Relaxed structures: TiPd3

In TiPd3, one Ti atom in 12 (site 2 of 2) was replaced by Ba or Gd. All runs used one cell of 48 atoms, in which the atoms and the lattice relaxed.

TiPd3 (P63/mmc), relaxed in PBEsol:
{"group": "P6_3/mmc", "cell": {"a": 5.471, "c": 8.926}, "sites": [["Pd", "6g", 0, 0.5, 0], ["Pd", "6h", 0.1667, 0.3334, 0.75], ["Ti", "2a", 0, 0, 0], ["Ti", "2c", "1/3", "2/3", 0.25]]}

Ba substituting for Ti (site 2 of 2) in TiPd3 (P63/mmc), 1 in 12, relaxed in PBEsol:
{"group": "P-62m", "cell": {"a": 9.564, "c": 8.968}, "sites": [["Ba", "1b", 0, 0, 0.5], ["Pd", "3f", 0, 0.8329, 0], ["Pd", "3g", 0, 0.4998, 0.5], ["Pd", "6i", 0, 0.1772, 0.2378], ["Pd", "6j", 0.1675, 0.6691, 0], ["Pd", "6k", 0.1735, 0.3481, 0.5], ["Pd", "12l", 0.166, 0.5044, 0.2487], ["Ti", "2d", "1/3", "2/3", 0.5], ["Ti", "3f", 0, 0.3352, 0], ["Ti", "6i", 0, 0.6663, 0.2493]]}

Ba substituting for Ti (site 2 of 2) in TiPd3 (P63/mmc), 1 in 12, relaxed in r2SCAN:
{"group": "P-62m", "cell": {"a": 9.638, "c": 9.031}, "sites": [["Ba", "1b", 0, 0, 0.5], ["Pd", "3f", 0, 0.1674, 0], ["Pd", "3g", 0, 0.5002, 0.5], ["Pd", "6i", 0, 0.8216, 0.2366], ["Pd", "6j", 0.1674, 0.4979, 0], ["Pd", "6k", 0.1747, 0.8251, 0.5], ["Pd", "12l", 0.1659, 0.6609, 0.2486], ["Ti", "2d", "1/3", "2/3", 0.5], ["Ti", "3f", 0, 0.6645, 0], ["Ti", "6i", 0, 0.3344, 0.2488]]}

Gd substituting for Ti (site 2 of 2) in TiPd3 (P63/mmc), 1 in 12, spin-polarized, relaxed in PBEsol:
{"group": "P-62m", "cell": {"a": 9.523, "c": 8.954}, "sites": [["Gd", "1a", 0, 0, 0], ["Pd", "3f", 0, 0.4999, 0], ["Pd", "3g", 0, 0.8331, 0.5], ["Pd", "6i", 0, 0.1725, 0.2573], ["Pd", "6j", 0.1703, 0.3421, 0], ["Pd", "6k", 0.1672, 0.668, 0.5], ["Pd", "12l", 0.1663, 0.5025, 0.2509], ["Ti", "2c", "1/3", "2/3", 0], ["Ti", "3g", 0, 0.3347, 0.5], ["Ti", "6i", 0, 0.6669, 0.2498]]}

Gd substituting for Ti (site 2 of 2) in TiPd3 (P63/mmc), 1 in 12, spin-polarized, relaxed in r2SCAN:
{"group": "P-62m", "cell": {"a": 9.59, "c": 9.018}, "sites": [["Gd", "1a", 0, 0, 0], ["Pd", "3f", 0, 0.5001, 0], ["Pd", "3g", 0, 0.8328, 0.5], ["Pd", "6i", 0, 0.1729, 0.2578], ["Pd", "6j", 0.171, 0.3427, 0], ["Pd", "6k", 0.1669, 0.6682, 0.5], ["Pd", "12l", 0.1662, 0.5027, 0.251], ["Ti", "2c", "1/3", "2/3", 0], ["Ti", "3g", 0, 0.3347, 0.5], ["Ti", "6i", 0, 0.6667, 0.2499]]}
